Relaxed structures: InGaTe2

In InGaTe2, every Te atom was replaced by P or Sb. Each began in the structure of InGaTe2, and the atoms and the lattice relaxed within its symmetry.

InGaTe2 (P4/mmm), relaxed in PBEsol (VASP):
{"group": "P4/mmm", "cell": {"a": 4.251, "c": 5.987}, "sites": [["Ga", "1d", 0.5, 0.5, 0.5], ["In", "1a", 0, 0, 0], ["Te", "1b", 0, 0, 0.5], ["Te", "1c", 0.5, 0.5, 0]]}

InGaTe2 (P4/mmm), relaxed in r2SCAN+rVV10 (VASP):
{"group": "P4/mmm", "cell": {"a": 4.271, "c": 6.041}, "sites": [["Ga", "1d", 0.5, 0.5, 0.5], ["In", "1a", 0, 0, 0], ["Te", "1b", 0, 0, 0.5], ["Te", "1c", 0.5, 0.5, 0]]}

InGaTe2 (P4/mmm), relaxed in PBE (CP2K):
{"group": "P4/mmm", "cell": {"a": 4.343, "c": 6.156}, "sites": [["Ga", "1d", 0.5, 0.5, 0.5], ["In", "1a", 0, 0, 0], ["Te", "1b", 0, 0, 0.5], ["Te", "1c", 0.5, 0.5, 0]]}

InGaP2 (P4/mmm), unstable to distortion according to a learned potential, relaxed in PBEsol (VASP):
{"group": "P4/mmm", "cell": {"a": 3.749, "c": 5.294}, "sites": [["Ga", "1d", 0.5, 0.5, 0.5], ["In", "1a", 0, 0, 0], ["P", "1b", 0, 0, 0.5], ["P", "1c", 0.5, 0.5, 0]]}

InGaP2 (P4/mmm), unstable to distortion according to a learned potential, relaxed in PBE (CP2K):
{"group": "P4/mmm", "cell": {"a": 3.812, "c": 5.382}, "sites": [["Ga", "1d", 0.5, 0.5, 0.5], ["In", "1a", 0, 0, 0], ["P", "1b", 0, 0, 0.5], ["P", "1c", 0.5, 0.5, 0]]}

InGaSb2 (P4/mmm), unstable to distortion according to a learned potential, relaxed in PBEsol (VASP):
{"group": "P4/mmm", "cell": {"a": 4.175, "c": 5.852}, "sites": [["Ga", "1d", 0.5, 0.5, 0.5], ["In", "1a", 0, 0, 0], ["Sb", "1b", 0, 0, 0.5], ["Sb", "1c", 0.5, 0.5, 0]]}

InGaSb2 (P4/mmm), unstable to distortion according to a learned potential, relaxed in r2SCAN+rVV10 (VASP):
{"group": "P4/mmm", "cell": {"a": 4.192, "c": 5.873}, "sites": [["Ga", "1d", 0.5, 0.5, 0.5], ["In", "1a", 0, 0, 0], ["Sb", "1b", 0, 0, 0.5], ["Sb", "1c", 0.5, 0.5, 0]]}

InGaSb2 (P4/mmm), unstable to distortion according to a learned potential, relaxed in PBE (CP2K):
{"group": "P4/mmm", "cell": {"a": 4.268, "c": 5.977}, "sites": [["Ga", "1d", 0.5, 0.5, 0.5], ["In", "1a", 0, 0, 0], ["Sb", "1b", 0, 0, 0.5], ["Sb", "1c", 0.5, 0.5, 0]]}
